Relaxed structures: SiC

In SiC, one Si atom in 35 (site 5 of 5) was replaced by Cr, Cd or Pb. All runs used one cell of 70 atoms, in which the atoms and the lattice relaxed.

SiC (R3m), relaxed in r2SCAN+rVV10:
{"group": "R3m", "cell": {"a": 3.075, "c": 37.741}, "sites": [["C", "3a", 0, 0, 0.2165], ["C", "3a", 0, 0, 0.4164], ["C", "3a", 0, 0, 0.6832], ["C", "3a", 0, 0, 0.8166], ["C", "3a", 0, 0, 0.95], ["Si", "3a", 0, 0, 0.2666], ["Si", "3a", 0, 0, 0.4666], ["Si", "3a", 0, 0, 0.7332], ["Si", "3a", 0, 0, 0.8666], ["Si", "3a", 0, 0, 0]]}

Cr substituting for Si (site 5 of 5) in SiC (R3m), 1 in 35, spin-polarized, relaxed in r2SCAN:
{"group": "R3", "cell": {"a": 8.156, "c": 37.82}, "sites": [["C", "3a", 0, 0, 0.0929], ["C", "3a", 0, 0, 0.3578], ["C", "3a", 0, 0, 0.5593], ["C", "3a", 0, 0, 0.8261], ["C", "3a", 0, 0, 0.9594], ["C", "9b", 0.0467, 0.8092, 0.7595], ["C", "9b", 0.0472, 0.8095, 0.0259], ["C", "9b", 0.0475, 0.8094, 0.6261], ["C", "9b", 0.0476, 0.8095, 0.4929], ["C", "9b", 0.0478, 0.8097, 0.226], ["C", "9b", 0.137, 0.4209, 0.0934], ["C", "9b", 0.1424, 0.4279, 0.9594], ["C", "9b", 0.1428, 0.429, 0.3593], ["C", "9b", 0.1431, 0.4287, 0.5593], ["C", "9b", 0.1435, 0.4286, 0.8263], ["Cr", "3a", 0, 0, 0.4096], ["Si", "3a", 0, 0, 0.0094], ["Si", "3a", 0, 0, 0.1429], ["Si", "3a", 0, 0, 0.6094], ["Si", "3a", 0, 0, 0.8761], ["Si", "9b", 0.0462, 0.809, 0.076], ["Si", "9b", 0.0474, 0.8094, 0.6761], ["Si", "9b", 0.0474, 0.8094, 0.8095], ["Si", "9b", 0.0476, 0.8094, 0.5428], ["Si", "9b", 0.0477, 0.8097, 0.2761], ["Si", "9b", 0.1422, 0.4276, 0.0094], ["Si", "9b", 0.1426, 0.4282, 0.1431], ["Si", "9b", 0.1431, 0.4285, 0.8762], ["Si", "9b", 0.1431, 0.4295, 0.4094], ["Si", "9b", 0.1432, 0.4286, 0.6094]]}

Cr substituting for Si (site 5 of 5) in SiC (R3m), 1 in 35, spin-polarized, relaxed in PBEsol:
{"group": "R3", "cell": {"a": 8.154, "c": 37.807}, "sites": [["C", "3a", 0, 0, 0.2546], ["C", "3a", 0, 0, 0.388], ["C", "3a", 0, 0, 0.5214], ["C", "3a", 0, 0, 0.7868], ["C", "3a", 0, 0, 0.9879], ["C", "9b", 0.047, 0.8095, 0.1881], ["C", "9b", 0.0471, 0.8095, 0.4545], ["C", "9b", 0.0475, 0.8095, 0.0547], ["C", "9b", 0.0476, 0.8094, 0.9215], ["C", "9b", 0.0478, 0.8096, 0.6546], ["C", "9b", 0.1385, 0.4227, 0.5218], ["C", "9b", 0.1425, 0.428, 0.388], ["C", "9b", 0.1428, 0.4291, 0.7878], ["C", "9b", 0.143, 0.4287, 0.9879], ["C", "9b", 0.1434, 0.4286, 0.2548], ["Cr", "3a", 0, 0, 0.8381], ["Si", "3a", 0, 0, 0.038], ["Si", "3a", 0, 0, 0.3046], ["Si", "3a", 0, 0, 0.438], ["Si", "3a", 0, 0, 0.5714], ["Si", "9b", 0.0462, 0.8088, 0.5046], ["Si", "9b", 0.0473, 0.8094, 0.1046], ["Si", "9b", 0.0476, 0.8095, 0.2381], ["Si", "9b", 0.0476, 0.8093, 0.9714], ["Si", "9b", 0.0477, 0.8097, 0.7047], ["Si", "9b", 0.1422, 0.4276, 0.4381], ["Si", "9b", 0.1429, 0.4286, 0.5717], ["Si", "9b", 0.143, 0.4286, 0.3048], ["Si", "9b", 0.1431, 0.4286, 0.038], ["Si", "9b", 0.1433, 0.4293, 0.8379]]}

Cr substituting for Si (site 5 of 5) in SiC (R3m), 1 in 35, spin-polarized, relaxed in r2SCAN+rVV10:
{"group": "R3", "cell": {"a": 8.148, "c": 37.785}, "sites": [["C", "3a", 0, 0, 0.2546], ["C", "3a", 0, 0, 0.388], ["C", "3a", 0, 0, 0.5214], ["C", "3a", 0, 0, 0.7864], ["C", "3a", 0, 0, 0.9879], ["C", "9b", 0.0467, 0.8092, 0.1881], ["C", "9b", 0.0472, 0.8095, 0.4545], ["C", "9b", 0.0475, 0.8095, 0.0547], ["C", "9b", 0.0476, 0.8095, 0.9214], ["C", "9b", 0.0478, 0.8097, 0.6546], ["C", "9b", 0.1371, 0.421, 0.5219], ["C", "9b", 0.1424, 0.4279, 0.3879], ["C", "9b", 0.1428, 0.429, 0.7878], ["C", "9b", 0.143, 0.4287, 0.9878], ["C", "9b", 0.1435, 0.4286, 0.2549], ["Cr", "3a", 0, 0, 0.8382], ["Si", "3a", 0, 0, 0.038], ["Si", "3a", 0, 0, 0.3046], ["Si", "3a", 0, 0, 0.4379], ["Si", "3a", 0, 0, 0.5715], ["Si", "9b", 0.0462, 0.809, 0.5046], ["Si", "9b", 0.0474, 0.8094, 0.1046], ["Si", "9b", 0.0474, 0.8094, 0.2381], ["Si", "9b", 0.0476, 0.8094, 0.9714], ["Si", "9b", 0.0477, 0.8097, 0.7047], ["Si", "9b", 0.1422, 0.4276, 0.438], ["Si", "9b", 0.1426, 0.4283, 0.5717], ["Si", "9b", 0.1431, 0.4286, 0.3048], ["Si", "9b", 0.1431, 0.4295, 0.8379], ["Si", "9b", 0.1432, 0.4286, 0.0379]]}

Cr substituting for Si (site 5 of 5) in SiC (R3m), 1 in 35, spin-polarized, relaxed in HSE06:
{"group": "R3", "cell": {"a": 8.143, "c": 37.746}, "sites": [["C", "3a", 0, 0, 0.1023], ["C", "3a", 0, 0, 0.2357], ["C", "3a", 0, 0, 0.5008], ["C", "3a", 0, 0, 0.7022], ["C", "3a", 0, 0, 0.9689], ["C", "9b", 0.0467, 0.8093, 0.9023], ["C", "9b", 0.0471, 0.8095, 0.1688], ["C", "9b", 0.0475, 0.8095, 0.769], ["C", "9b", 0.0476, 0.8095, 0.6357], ["C", "9b", 0.0478, 0.8097, 0.3689], ["C", "9b", 0.1373, 0.4212, 0.2362], ["C", "9b", 0.1424, 0.4279, 0.1022], ["C", "9b", 0.1428, 0.429, 0.5021], ["C", "9b", 0.143, 0.4287, 0.7021], ["C", "9b", 0.1435, 0.4286, 0.9691], ["Cr", "3a", 0, 0, 0.5525], ["Si", "3a", 0, 0, 0.0189], ["Si", "3a", 0, 0, 0.1522], ["Si", "3a", 0, 0, 0.2858], ["Si", "3a", 0, 0, 0.7523], ["Si", "9b", 0.0461, 0.8091, 0.2189], ["Si", "9b", 0.0474, 0.8094, 0.8189], ["Si", "9b", 0.0474, 0.8094, 0.9524], ["Si", "9b", 0.0476, 0.8094, 0.6857], ["Si", "9b", 0.0477, 0.8097, 0.419], ["Si", "9b", 0.1421, 0.4275, 0.1522], ["Si", "9b", 0.1426, 0.4282, 0.286], ["Si", "9b", 0.1431, 0.4286, 0.0191], ["Si", "9b", 0.1432, 0.4296, 0.5522], ["Si", "9b", 0.1432, 0.4286, 0.7522]]}

Cd substituting for Si (site 5 of 5) in SiC (R3m), 1 in 35, spin-polarized, relaxed in r2SCAN:
{"group": "R3", "cell": {"a": 8.186, "c": 37.932}, "sites": [["C", "3a", 0, 0, 0.2546], ["C", "3a", 0, 0, 0.388], ["C", "3a", 0, 0, 0.5217], ["C", "3a", 0, 0, 0.7805], ["C", "3a", 0, 0, 0.9879], ["C", "9b", 0.0409, 0.8056, 0.1881], ["C", "9b", 0.0471, 0.8092, 0.0547], ["C", "9b", 0.0474, 0.8095, 0.4545], ["C", "9b", 0.0476, 0.8101, 0.9214], ["C", "9b", 0.0487, 0.8099, 0.6547], ["C", "9b", 0.116, 0.3942, 0.5237], ["C", "9b", 0.1413, 0.4263, 0.3873], ["C", "9b", 0.1421, 0.429, 0.7879], ["C", "9b", 0.1438, 0.4288, 0.9877], ["C", "9b", 0.146, 0.4284, 0.2555], ["Cd", "3a", 0, 0, 0.8386], ["Si", "3a", 0, 0, 0.038], ["Si", "3a", 0, 0, 0.3045], ["Si", "3a", 0, 0, 0.438], ["Si", "3a", 0, 0, 0.5718], ["Si", "9b", 0.0451, 0.8093, 0.5048], ["Si", "9b", 0.0461, 0.8084, 0.2381], ["Si", "9b", 0.0468, 0.809, 0.1047], ["Si", "9b", 0.0473, 0.8096, 0.9713], ["Si", "9b", 0.0482, 0.8095, 0.7046], ["Si", "9b", 0.1396, 0.4244, 0.4372], ["Si", "9b", 0.14, 0.4248, 0.5721], ["Si", "9b", 0.1406, 0.4328, 0.8382], ["Si", "9b", 0.1439, 0.4282, 0.3051], ["Si", "9b", 0.1448, 0.4288, 0.0377]]}

Cd substituting for Si (site 5 of 5) in SiC (R3m), 1 in 35, spin-polarized, relaxed in PBEsol:
{"group": "R3", "cell": {"a": 8.181, "c": 37.935}, "sites": [["C", "3a", 0, 0, 0.1022], ["C", "3a", 0, 0, 0.2359], ["C", "3a", 0, 0, 0.4953], ["C", "3a", 0, 0, 0.7022], ["C", "3a", 0, 0, 0.9688], ["C", "9b", 0.0412, 0.8059, 0.9024], ["C", "9b", 0.0471, 0.8092, 0.769], ["C", "9b", 0.0475, 0.8095, 0.1688], ["C", "9b", 0.0476, 0.81, 0.6357], ["C", "9b", 0.0488, 0.8099, 0.369], ["C", "9b", 0.1167, 0.395, 0.238], ["C", "9b", 0.1411, 0.426, 0.1015], ["C", "9b", 0.1421, 0.4288, 0.5021], ["C", "9b", 0.1439, 0.4289, 0.702], ["C", "9b", 0.146, 0.4284, 0.9698], ["Cd", "3a", 0, 0, 0.5526], ["Si", "3a", 0, 0, 0.0187], ["Si", "3a", 0, 0, 0.1522], ["Si", "3a", 0, 0, 0.286], ["Si", "3a", 0, 0, 0.7523], ["Si", "9b", 0.0449, 0.8089, 0.2189], ["Si", "9b", 0.0464, 0.8086, 0.9524], ["Si", "9b", 0.0469, 0.809, 0.819], ["Si", "9b", 0.0473, 0.8096, 0.6856], ["Si", "9b", 0.0482, 0.8097, 0.419], ["Si", "9b", 0.1404, 0.4253, 0.2864], ["Si", "9b", 0.1408, 0.4324, 0.5523], ["Si", "9b", 0.1408, 0.4259, 0.1515], ["Si", "9b", 0.1438, 0.4282, 0.0194], ["Si", "9b", 0.1448, 0.4288, 0.752]]}

Cd substituting for Si (site 5 of 5) in SiC (R3m), 1 in 35, spin-polarized, relaxed in r2SCAN+rVV10:
{"group": "R3", "cell": {"a": 8.177, "c": 37.896}, "sites": [["C", "3a", 0, 0, 0.0406], ["C", "3a", 0, 0, 0.174], ["C", "3a", 0, 0, 0.4406], ["C", "3a", 0, 0, 0.648], ["C", "3a", 0, 0, 0.9069], ["C", "9b", 0.0464, 0.2377, 0.3073], ["C", "9b", 0.0483, 0.2379, 0.1075], ["C", "9b", 0.0484, 0.2404, 0.708], ["C", "9b", 0.0509, 0.2383, 0.8397], ["C", "9b", 0.0551, 0.2723, 0.5716], ["C", "9b", 0.139, 0.7076, 0.9071], ["C", "9b", 0.1426, 0.7137, 0.0405], ["C", "9b", 0.1428, 0.714, 0.6407], ["C", "9b", 0.1432, 0.7154, 0.4405], ["C", "9b", 0.1434, 0.7142, 0.1738], ["Cd", "3a", 0, 0, 0.59], ["Si", "3a", 0, 0, 0.1241], ["Si", "3a", 0, 0, 0.3906], ["Si", "3a", 0, 0, 0.8568], ["Si", "3a", 0, 0, 0.9906], ["Si", "9b", 0.0412, 0.2339, 0.2571], ["Si", "9b", 0.0485, 0.2418, 0.5232], ["Si", "9b", 0.0486, 0.2422, 0.658], ["Si", "9b", 0.049, 0.2384, 0.7902], ["Si", "9b", 0.0493, 0.2379, 0.0575], ["Si", "9b", 0.1418, 0.7128, 0.8571], ["Si", "9b", 0.1423, 0.7134, 0.9905], ["Si", "9b", 0.1425, 0.7117, 0.5905], ["Si", "9b", 0.1429, 0.7149, 0.3906], ["Si", "9b", 0.143, 0.714, 0.1239]]}

Pb substituting for Si (site 5 of 5) in SiC (R3m), 1 in 35, relaxed in r2SCAN:
{"group": "R3", "cell": {"a": 8.19, "c": 37.99}, "sites": [["C", "3a", 0, 0, 0.0932], ["C", "3a", 0, 0, 0.3524], ["C", "3a", 0, 0, 0.5594], ["C", "3a", 0, 0, 0.826], ["C", "3a", 0, 0, 0.9594], ["C", "9b", 0.0402, 0.8048, 0.7595], ["C", "9b", 0.0472, 0.8092, 0.6262], ["C", "9b", 0.0476, 0.8104, 0.4928], ["C", "9b", 0.0482, 0.8097, 0.026], ["C", "9b", 0.049, 0.8099, 0.2261], ["C", "9b", 0.1174, 0.3958, 0.0953], ["C", "9b", 0.1408, 0.4255, 0.9584], ["C", "9b", 0.1418, 0.4282, 0.3594], ["C", "9b", 0.1441, 0.4289, 0.5591], ["C", "9b", 0.1463, 0.4283, 0.827], ["Pb", "3a", 0, 0, 0.4094], ["Si", "3a", 0, 0, 0.0094], ["Si", "3a", 0, 0, 0.1434], ["Si", "3a", 0, 0, 0.6095], ["Si", "3a", 0, 0, 0.8758], ["Si", "9b", 0.0438, 0.8112, 0.0764], ["Si", "9b", 0.0458, 0.8082, 0.8096], ["Si", "9b", 0.0471, 0.809, 0.6762], ["Si", "9b", 0.0472, 0.8096, 0.5428], ["Si", "9b", 0.0483, 0.8095, 0.2759], ["Si", "9b", 0.1384, 0.4229, 0.144], ["Si", "9b", 0.1403, 0.4252, 0.0079], ["Si", "9b", 0.1409, 0.4348, 0.4097], ["Si", "9b", 0.1442, 0.4281, 0.8766], ["Si", "9b", 0.1448, 0.4288, 0.609]]}

Pb substituting for Si (site 5 of 5) in SiC (R3m), 1 in 35, relaxed in PBEsol:
{"group": "R3", "cell": {"a": 8.19, "c": 37.981}, "sites": [["C", "3a", 0, 0, 0.2545], ["C", "3a", 0, 0, 0.388], ["C", "3a", 0, 0, 0.5218], ["C", "3a", 0, 0, 0.781], ["C", "3a", 0, 0, 0.988], ["C", "9b", 0.04, 0.8047, 0.1881], ["C", "9b", 0.0472, 0.8093, 0.0548], ["C", "9b", 0.0476, 0.8104, 0.9214], ["C", "9b", 0.0481, 0.8096, 0.4546], ["C", "9b", 0.0491, 0.81, 0.6547], ["C", "9b", 0.1176, 0.3958, 0.5238], ["C", "9b", 0.1408, 0.4254, 0.387], ["C", "9b", 0.1419, 0.4282, 0.7879], ["C", "9b", 0.1442, 0.4289, 0.9876], ["C", "9b", 0.1464, 0.4283, 0.2556], ["Pb", "3a", 0, 0, 0.838], ["Si", "3a", 0, 0, 0.0381], ["Si", "3a", 0, 0, 0.3044], ["Si", "3a", 0, 0, 0.438], ["Si", "3a", 0, 0, 0.5719], ["Si", "9b", 0.0434, 0.8108, 0.505], ["Si", "9b", 0.0458, 0.8082, 0.2382], ["Si", "9b", 0.047, 0.809, 0.1047], ["Si", "9b", 0.0472, 0.8096, 0.9713], ["Si", "9b", 0.0484, 0.8095, 0.7045], ["Si", "9b", 0.1385, 0.423, 0.5726], ["Si", "9b", 0.1401, 0.4249, 0.4365], ["Si", "9b", 0.1409, 0.4349, 0.8382], ["Si", "9b", 0.1442, 0.4281, 0.3052], ["Si", "9b", 0.1449, 0.4288, 0.0375]]}

Pb substituting for Si (site 5 of 5) in SiC (R3m), 1 in 35, relaxed in r2SCAN+rVV10:
{"group": "R3", "cell": {"a": 8.182, "c": 37.953}, "sites": [["C", "3a", 0, 0, 0.0406], ["C", "3a", 0, 0, 0.1741], ["C", "3a", 0, 0, 0.4406], ["C", "3a", 0, 0, 0.6476], ["C", "3a", 0, 0, 0.9068], ["C", "9b", 0.047, 0.2385, 0.3073], ["C", "9b", 0.0486, 0.2378, 0.1076], ["C", "9b", 0.0486, 0.2412, 0.7082], ["C", "9b", 0.0513, 0.2384, 0.8396], ["C", "9b", 0.055, 0.2709, 0.5714], ["C", "9b", 0.1381, 0.7068, 0.9071], ["C", "9b", 0.1426, 0.7138, 0.0405], ["C", "9b", 0.143, 0.7148, 0.6406], ["C", "9b", 0.1433, 0.7157, 0.4406], ["C", "9b", 0.1437, 0.7142, 0.1739], ["Pb", "3a", 0, 0, 0.5906], ["Si", "3a", 0, 0, 0.1242], ["Si", "3a", 0, 0, 0.3905], ["Si", "3a", 0, 0, 0.8566], ["Si", "3a", 0, 0, 0.9906], ["Si", "9b", 0.0394, 0.2319, 0.257], ["Si", "9b", 0.0484, 0.2415, 0.6588], ["Si", "9b", 0.0488, 0.2437, 0.5227], ["Si", "9b", 0.0493, 0.2379, 0.0577], ["Si", "9b", 0.0494, 0.2386, 0.7901], ["Si", "9b", 0.1415, 0.7124, 0.857], ["Si", "9b", 0.1423, 0.7137, 0.9905], ["Si", "9b", 0.1428, 0.715, 0.3908], ["Si", "9b", 0.143, 0.7139, 0.1239], ["Si", "9b", 0.1444, 0.7104, 0.5902]]}

Pb substituting for Si (site 5 of 5) in SiC (R3m), 1 in 35, relaxed in HSE06:
{"group": "R3", "cell": {"a": 8.176, "c": 37.908}, "sites": [["C", "3a", 0, 0, 0.0406], ["C", "3a", 0, 0, 0.1741], ["C", "3a", 0, 0, 0.4406], ["C", "3a", 0, 0, 0.6474], ["C", "3a", 0, 0, 0.9068], ["C", "9b", 0.047, 0.2385, 0.3073], ["C", "9b", 0.0486, 0.2378, 0.1076], ["C", "9b", 0.0486, 0.2411, 0.7082], ["C", "9b", 0.0513, 0.2384, 0.8396], ["C", "9b", 0.0549, 0.2701, 0.5715], ["C", "9b", 0.1382, 0.7069, 0.9071], ["C", "9b", 0.1426, 0.7138, 0.0405], ["C", "9b", 0.143, 0.7148, 0.6406], ["C", "9b", 0.1433, 0.7157, 0.4406], ["C", "9b", 0.1437, 0.7142, 0.1739], ["Pb", "3a", 0, 0, 0.5906], ["Si", "3a", 0, 0, 0.1242], ["Si", "3a", 0, 0, 0.3905], ["Si", "3a", 0, 0, 0.8566], ["Si", "3a", 0, 0, 0.9906], ["Si", "9b", 0.0395, 0.232, 0.257], ["Si", "9b", 0.0484, 0.2415, 0.6587], ["Si", "9b", 0.0488, 0.2437, 0.5227], ["Si", "9b", 0.0493, 0.2379, 0.0577], ["Si", "9b", 0.0494, 0.2386, 0.7901], ["Si", "9b", 0.1415, 0.7125, 0.857], ["Si", "9b", 0.1423, 0.7137, 0.9905], ["Si", "9b", 0.1428, 0.715, 0.3908], ["Si", "9b", 0.143, 0.7139, 0.1239], ["Si", "9b", 0.1444, 0.7104, 0.5903]]}
